Relaxed structures: Rb2KVF6

A uniaxial stress strained Rb2KVF6 along [111]. Positive strain is tensile. The atoms and the rest of the lattice relaxed, so that the only stress is the imposed one.

Rb2KVF6 (Fm-3m), spin-polarized, relaxed in PBE (SIESTA):
{"group": "Fm-3m", "cell": {"a": 8.942}, "sites": [["F", "24e", 0, 0, 0.2188], ["K", "4b", 0, 0, 0.5], ["Rb", "8c", 0.25, 0.25, 0.25], ["V", "4a", 0, 0, 0]]}

Rb2KVF6 (Fm-3m), -1.2% uniaxial strain along [111], spin-polarized, relaxed in PBEsol (VASP):
{"group": "R-3m", "cell": {"a": 6.285, "c": 15.136}, "sites": [["F", "18h", 0.0429, 0.5214, 0.7404], ["K", "3b", 0, 0, 0.5], ["Rb", "6c", 0, 0, 0.2487], ["V", "3a", 0, 0, 0]]}

Rb2KVF6 (Fm-3m), -1.2% uniaxial strain along [111], spin-polarized, relaxed in PBE (SIESTA):
{"group": "R-3m", "cell": {"a": 6.354, "c": 15.301}, "sites": [["F", "18h", 0.0427, 0.5214, 0.7403], ["K", "3b", 0, 0, 0.5], ["Rb", "6c", 0, 0, 0.2486], ["V", "3a", 0, 0, 0]]}

Rb2KVF6 (Fm-3m), -2.4% uniaxial strain along [111], spin-polarized, relaxed in PBEsol (VASP):
{"group": "R-3m", "cell": {"a": 6.315, "c": 14.952}, "sites": [["F", "18h", 0.044, 0.522, 0.7411], ["K", "3b", 0, 0, 0.5], ["Rb", "6c", 0, 0, 0.248], ["V", "3a", 0, 0, 0]]}

Rb2KVF6 (Fm-3m), -2.4% uniaxial strain along [111], spin-polarized, relaxed in PBE (SIESTA):
{"group": "R-3m", "cell": {"a": 6.387, "c": 15.115}, "sites": [["F", "18h", 0.0438, 0.5219, 0.741], ["K", "3b", 0, 0, 0.5], ["Rb", "6c", 0, 0, 0.2483], ["V", "3a", 0, 0, 0]]}

Rb2KVF6 (Fm-3m), -3.6% uniaxial strain along [111], spin-polarized, relaxed in PBEsol (VASP):
{"group": "R-3m", "cell": {"a": 6.345, "c": 14.768}, "sites": [["F", "18h", 0.045, 0.5225, 0.7417], ["K", "3b", 0, 0, 0.5], ["Rb", "6c", 0, 0, 0.2477], ["V", "3a", 0, 0, 0]]}

Rb2KVF6 (Fm-3m), -3.6% uniaxial strain along [111], spin-polarized, relaxed in PBE (SIESTA):
{"group": "R-3m", "cell": {"a": 6.418, "c": 14.929}, "sites": [["F", "18h", 0.0448, 0.5224, 0.7416], ["K", "3b", 0, 0, 0.5], ["Rb", "6c", 0, 0, 0.248], ["V", "3a", 0, 0, 0]]}

Rb2KVF6 (Fm-3m), -3.6% uniaxial strain along [111], other dimensions held, spin-polarized, relaxed in PBEsol (VASP):
{"group": "R-3m", "cell": {"a": 6.254, "c": 14.768}, "sites": [["F", "18h", 0.0421, 0.5211, 0.7415], ["K", "3b", 0, 0, 0.5], ["Rb", "6c", 0, 0, 0.2488], ["V", "3a", 0, 0, 0]]}

Rb2KVF6 (Fm-3m), -3.6% uniaxial strain along [111], other dimensions held, spin-polarized, relaxed in PBE (SIESTA):
{"group": "R-3m", "cell": {"a": 6.322, "c": 14.929}, "sites": [["F", "18h", 0.042, 0.521, 0.7415], ["K", "3b", 0, 0, 0.5], ["Rb", "6c", 0, 0, 0.2486], ["V", "3a", 0, 0, 0]]}
